Relaxed structures: HfTiSi4

One point defect at a time was put into HfTiSi4: Si-on-Ti antisite; Hf vacancy. The perfect cell has 30 atoms. Its lattice was held, and the atoms relaxed.

A neutral Si-on-Ti antisite in HfTiSi4 (Amm2), 30-atom cell, relaxed in PBE (VASP):
30
Lattice="-3.6166 7.225 0 -7.2332 -3.6125 0 3.6166 1.8062 7.0649" pbc="T T T"
Si -7.222 -1.798 0.692
Si -7.233 1.815 0.718
Si -3.628 1.798 0.692
Si -7.234 5.41 0.718
Si -3.617 5.419 0.669
Hf -5.425 0 1.524
Hf -1.805 0.013 1.504
Hf -9.056 3.616 1.517
Hf -5.411 3.609 1.517
Hf -1.811 3.599 1.504
Si -5.409 -1.796 3.636
Si -3.622 0.021 3.64
Si 0.009 0.06 3.598
Si -5.441 1.796 3.636
Si -1.808 1.806 3.646
Si -7.233 3.612 3.642
Si -3.626 3.552 3.598
Si 0.005 3.592 3.64
Si -5.49 5.433 3.586
Si -1.743 5.404 3.586
Si -3.617 5.419 5.236
Ti -3.621 -1.803 5.631
Ti -3.623 1.793 5.637
Ti 0.007 1.819 5.637
Ti 0.005 5.415 5.631
Si -1.767 -0.053 6.186
Si 1.808 3.612 6.196
Si -5.383 3.678 6.185
Si -1.849 3.666 6.186
Si -1.851 7.159 6.185

A neutral Hf vacancy in HfTiSi4 (Amm2), 30-atom cell, relaxed in PBE (VASP):
29
Lattice="-3.6166 7.225 0 -7.2332 -3.6125 0 3.6166 1.8062 7.0649" pbc="T T T"
Si -3.617 1.806 0.643
Si -7.152 -1.953 0.78
Si -7.314 1.953 0.78
Si -7.349 5.256 0.809
Si -3.501 5.582 0.809
Hf -5.444 0.011 1.448
Hf -1.79 3.601 1.448
Hf -1.861 -0.019 1.469
Hf -5.372 3.631 1.469
Si -5.43 -1.83 3.55
Si -7.274 3.613 3.502
Si -1.803 5.442 3.55
Si -3.576 7.224 3.502
Si -3.628 0.008 3.613
Si -5.424 1.816 3.613
Si -1.809 1.797 3.613
Si -3.606 3.605 3.613
Si 0 3.612 3.611
Si -5.425 5.419 3.623
Ti -3.65 -1.82 5.583
Ti -3.617 1.806 5.609
Ti 0.015 1.804 5.585
Ti -3.583 5.432 5.583
Ti -0.015 5.421 5.585
Si -1.809 -0.04 6.204
Si -1.844 3.608 6.183
Si 1.844 3.617 6.183
Si -5.424 3.652 6.204
Si -1.808 7.225 6.307
